Relaxed structures: Cu2MnSnSSe3

In Cu2MnSnSSe3, every S atom was replaced by O or Te. Each began in the structure of Cu2MnSnSSe3, and the atoms and the lattice relaxed within its symmetry.

Cu2MnSnSSe3 (Cm), spin-polarized, relaxed in LDA (CP2K):
{"group": "Cm", "cell": {"a": 7.891, "b": 7.897, "c": 6.776, "beta": 125.55}, "sites": [["Cu", "4b", 0.4974, 0.2633, 0.9991], ["Mn", "2a", 0.0215, 0.5, 0.5258], ["S", "2a", 0.3823, 0.5, 0.7789], ["Se", "2a", 0.4001, 0, 0.7866], ["Se", "4b", 0.3683, 0.2374, 0.2393], ["Sn", "2a", 0.0004, 0, 0.5118]]}

Cu2MnSnOSe3 (Cm), spin-polarized, relaxed in PBEsol (our DFT code):
{"group": "Cm", "cell": {"a": 7.726, "b": 7.686, "c": 6.572, "beta": 125.88}, "sites": [["Cu", "4b", 0.0139, 0.2118, 0.017], ["Mn", "2a", 0.4335, 0, 0.4318], ["O", "2a", 0.1195, 0, 0.2475], ["Se", "2a", 0.1022, 0.5, 0.205], ["Se", "4b", 0.1331, 0.2693, 0.7624], ["Sn", "2a", 0.0154, 0, 0.4771]]}

Cu2MnSnOSe3 (Cm), spin-polarized, relaxed in HSE06 (our DFT code):
{"group": "Cm", "cell": {"a": 7.819, "b": 7.872, "c": 6.632, "beta": 125.35}, "sites": [["Cu", "4b", 0.4893, 0.2906, 0.9841], ["Mn", "2a", 0.0651, 0.5, 0.5665], ["O", "2a", 0.3797, 0.5, 0.7357], ["Se", "2a", 0.386, 0, 0.7964], ["Se", "4b", 0.3694, 0.2415, 0.2454], ["Sn", "2a", 0.4874, 0.5, 0.5221]]}

Cu2MnSnTeSe3 (Cm), spin-polarized, relaxed in PBEsol (our DFT code):
{"group": "Cm", "cell": {"a": 8.192, "b": 8.178, "c": 7.044, "beta": 125.28}, "sites": [["Cu", "4b", 0.4896, 0.2374, 0.9787], ["Mn", "2a", 0.49, 0.5, 0.5086], ["Se", "2a", 0.1247, 0.5, 0.218], ["Se", "4b", 0.1323, 0.241, 0.7646], ["Sn", "2a", 0.0068, 0.5, 0.4937], ["Te", "2a", 0.0904, 0, 0.2131]]}

Cu2MnSnTeSe3 (Cm), spin-polarized, relaxed in HSE06 (our DFT code):
{"group": "Cm", "cell": {"a": 8.383, "b": 8.341, "c": 7.155, "beta": 125.33}, "sites": [["Cu", "4b", 0.4896, 0.2371, 0.9792], ["Mn", "2a", 0.4911, 0.5, 0.5085], ["Se", "2a", 0.1162, 0.5, 0.2266], ["Se", "4b", 0.1308, 0.2538, 0.7597], ["Sn", "2a", 0.0042, 0.5, 0.4931], ["Te", "2a", 0.1037, 0, 0.2143]]}

Cu2MnSnTeSe3 (Cm), spin-polarized, relaxed in LDA (CP2K):
{"group": "Cm", "cell": {"a": 8.146, "b": 8.129, "c": 6.997, "beta": 125.35}, "sites": [["Cu", "4b", 0.4889, 0.2365, 0.9777], ["Mn", "2a", 0.4902, 0.5, 0.5089], ["Se", "2a", 0.1243, 0.5, 0.2201], ["Se", "4b", 0.1315, 0.2422, 0.7633], ["Sn", "2a", 0.0073, 0.5, 0.4941], ["Te", "2a", 0.0932, 0, 0.215]]}
